Relaxed structures: FeNbF6

In FeNbF6, one Nb atom in 4 was replaced by V, In or Ta. All runs used one cell of 32 atoms, in which the atoms and the lattice relaxed.

V substituting for Nb in FeNbF6 (Fm-3m), 1 in 4, spin-polarized, relaxed in r2SCAN:
{"group": "Pm-3m", "cell": {"a": 7.977}, "sites": [["F", "6e", 0, 0, 0.2516], ["F", "6f", 0.2446, 0.5, 0.5], ["F", "12h", 0, 0.243, 0.5], ["Fe", "1a", 0, 0, 0], ["Fe", "3c", 0, 0.5, 0.5], ["Nb", "3d", 0, 0, 0.5], ["V", "1b", 0.5, 0.5, 0.5]]}

V substituting for Nb in FeNbF6 (Fm-3m), 1 in 4, spin-polarized, relaxed in PBEsol:
{"group": "Pm-3m", "cell": {"a": 7.921}, "sites": [["F", "6e", 0, 0, 0.2535], ["F", "6f", 0.255, 0.5, 0.5], ["F", "12h", 0, 0.2461, 0.5], ["Fe", "1a", 0, 0, 0], ["Fe", "3c", 0, 0.5, 0.5], ["Nb", "3d", 0, 0, 0.5], ["V", "1b", 0.5, 0.5, 0.5]]}

In substituting for Nb in FeNbF6 (Fm-3m), 1 in 4, spin-polarized, relaxed in r2SCAN:
{"group": "Pm-3m", "cell": {"a": 8.039}, "sites": [["F", "6e", 0, 0, 0.2519], ["F", "6f", 0.2412, 0.5, 0.5], ["F", "12h", 0, 0.2425, 0.5], ["Fe", "1a", 0, 0, 0], ["Fe", "3c", 0, 0.5, 0.5], ["In", "1b", 0.5, 0.5, 0.5], ["Nb", "3d", 0, 0, 0.5]]}

In substituting for Nb in FeNbF6 (Fm-3m), 1 in 4, spin-polarized, relaxed in PBEsol:
{"group": "Pm-3m", "cell": {"a": 8.014}, "sites": [["F", "6e", 0, 0, 0.2551], ["F", "6f", 0.2411, 0.5, 0.5], ["F", "12h", 0, 0.2431, 0.5], ["Fe", "1a", 0, 0, 0], ["Fe", "3c", 0, 0.5, 0.5], ["In", "1b", 0.5, 0.5, 0.5], ["Nb", "3d", 0, 0, 0.5]]}

Ta substituting for Nb in FeNbF6 (Fm-3m), 1 in 4, spin-polarized, relaxed in r2SCAN:
{"group": "Pm-3m", "cell": {"a": 8.019}, "sites": [["F", "6e", 0, 0, 0.2521], ["F", "6f", 0.2597, 0.5, 0.5], ["F", "12h", 0, 0.2498, 0.5], ["Fe", "1a", 0, 0, 0], ["Fe", "3c", 0, 0.5, 0.5], ["Nb", "3d", 0, 0, 0.5], ["Ta", "1b", 0.5, 0.5, 0.5]]}

Ta substituting for Nb in FeNbF6 (Fm-3m), 1 in 4, spin-polarized, relaxed in PBEsol:
{"group": "Pm-3m", "cell": {"a": 7.999}, "sites": [["F", "6e", 0, 0, 0.2537], ["F", "6f", 0.2586, 0.5, 0.5], ["F", "12h", 0, 0.2472, 0.5], ["Fe", "1a", 0, 0, 0], ["Fe", "3c", 0, 0.5, 0.5], ["Nb", "3d", 0, 0, 0.5], ["Ta", "1b", 0.5, 0.5, 0.5]]}
